Relaxed structures: PbSnSTe

In PbSnSTe, one Te atom in 7 was replaced by As or Bi. All runs used one cell of 28 atoms, in which the atoms and the lattice relaxed.

As substituting for Te in PbSnSTe (R3m), 1 in 7, relaxed in PBE (GPAW):
{"group": "R3", "cell": {"a": 11.531, "c": 21.397}, "sites": [["As", "3a", 0, 0, 0.0393], ["Pb", "3a", 0, 0, 0.2755], ["Pb", "9b", 0.0471, 0.8185, 0.9449], ["Pb", "9b", 0.1422, 0.4245, 0.2738], ["S", "3a", 0, 0, 0.537], ["S", "9b", 0.0449, 0.808, 0.2029], ["S", "9b", 0.1502, 0.43, 0.5367], ["Sn", "3a", 0, 0, 0.7936], ["Sn", "9b", 0.0511, 0.8085, 0.4608], ["Sn", "9b", 0.1594, 0.4496, 0.7845], ["Te", "9b", 0.0474, 0.8098, 0.7066], ["Te", "9b", 0.1428, 0.4301, 0.0415]]}

Bi substituting for Te in PbSnSTe (R3m), 1 in 7, relaxed in PBE (GPAW):
{"group": "R3", "cell": {"a": 11.594, "c": 21.58}, "sites": [["Bi", "3a", 0, 0, 0.9623], ["Pb", "3a", 0, 0, 0.7259], ["Pb", "9b", 0.0485, 0.2379, 0.3916], ["Pb", "9b", 0.1468, 0.7142, 0.727], ["S", "3a", 0, 0, 0.4621], ["S", "9b", 0.0548, 0.2394, 0.1295], ["S", "9b", 0.1521, 0.7219, 0.4635], ["Sn", "3a", 0, 0, 0.2108], ["Sn", "9b", 0.0399, 0.2292, 0.8764], ["Sn", "9b", 0.144, 0.7174, 0.2079], ["Te", "9b", 0.0458, 0.2365, 0.6244], ["Te", "9b", 0.1406, 0.7125, 0.9594]]}
